Relaxed structures: TaMoN2

One point defect at a time was put into TaMoN2: N vacancy (site 2 of 2); Ta-on-Mo antisite (site 1 of 2); C interstitial. The perfect cell has 32 atoms. Its lattice was held, and the atoms relaxed.

A neutral N vacancy (site 2 of 2) in TaMoN2 (P-3m1), 32-atom cell, relaxed in PBE:
{"group": "P3m1", "cell": {"a": 5.793, "c": 11.55}, "sites": [["Mo", "1c", "2/3", "1/3", 0.2558], ["Mo", "1c", "2/3", "1/3", 0.755], ["Mo", "3d", 0.1621, 0.3241, 0.507], ["Mo", "3d", 0.1667, 0.3335, 0.0042], ["N", "1a", 0, 0, 0.1305], ["N", "1a", 0, 0, 0.6283], ["N", "1b", "1/3", "2/3", 0.8801], ["N", "3d", 0.0018, 0.5009, 0.6279], ["N", "3d", 0.3319, 0.1659, 0.8801], ["N", "3d", 0.3329, 0.1664, 0.3791], ["N", "3d", 0.5002, 0.0003, 0.1285], ["Ta", "1c", "2/3", "1/3", 0.005], ["Ta", "1c", "2/3", "1/3", 0.5046], ["Ta", "3d", 0.1654, 0.3307, 0.2537], ["Ta", "3d", 0.1676, 0.3352, 0.7553]]}

A neutral Ta-on-Mo antisite (site 1 of 2) in TaMoN2 (P-3m1), 32-atom cell, relaxed in PBE:
{"group": "C2/m", "cell": {"a": 10.033, "b": 5.793, "c": 11.55, "beta": 90.0}, "sites": [["Mo", "2d", 0, 0.5, 0.5], ["Mo", "4e", 0.25, 0.25, 0], ["Mo", "4f", 0.25, 0.25, 0.5], ["Mo", "4i", 0.0006, 0, 0.2508], ["N", "4i", 0.1667, 0.5, 0.6247], ["N", "4i", 0.1667, 0, 0.6246], ["N", "4i", 0.1671, 0.5, 0.1259], ["N", "4i", 0.1681, 0, 0.125], ["N", "8j", 0.082, 0.2513, 0.8748], ["N", "8j", 0.0839, 0.2504, 0.3759], ["Ta", "2a", 0, 0, 0], ["Ta", "2b", 0, 0.5, 0], ["Ta", "2c", 0, 0, 0.5], ["Ta", "4i", 0.0001, 0.5, 0.252], ["Ta", "8j", 0.2498, 0.2497, 0.2506]]}

A neutral C interstitial in TaMoN2 (P-3m1), 32-atom cell, relaxed in PBE:
33
Lattice="5.0167 -2.8964 0 5.0167 2.8964 0 0 0 11.5505" pbc="T T T"
Mo 2.426 -1.392 0.041
Mo 0.014 0 0.041
Ta 4.966 0 0.024
Mo 2.426 1.392 0.041
N 4.125 -1.457 1.439
N 6.648 0 1.438
N 4.125 1.457 1.439
N 1.622 0 1.465
Ta 7.465 -1.463 2.869
Mo 4.966 0 2.896
Ta 10 0 2.869
Ta 7.465 1.463 2.869
N 8.31 0 4.181
N 5.797 -1.44 4.317
N 3.304 0 4.316
N 5.797 1.44 4.317
Mo 7.549 -1.32 5.684
Mo 9.833 0 5.684
Mo 7.549 1.32 5.684
Ta 4.966 0 5.79
C 1.621 0 6.552
N 4.129 -1.45 7.224
N 6.641 0 7.223
N 4.129 1.45 7.224
N 1.622 0 7.862
Mo 4.966 0 8.688
Ta 7.528 -1.355 8.778
Ta 9.875 0 8.778
Ta 7.528 1.355 8.778
N 5.8 -1.445 10.143
N 3.298 0 10.143
N 5.8 1.445 10.143
N 8.311 0 10.283
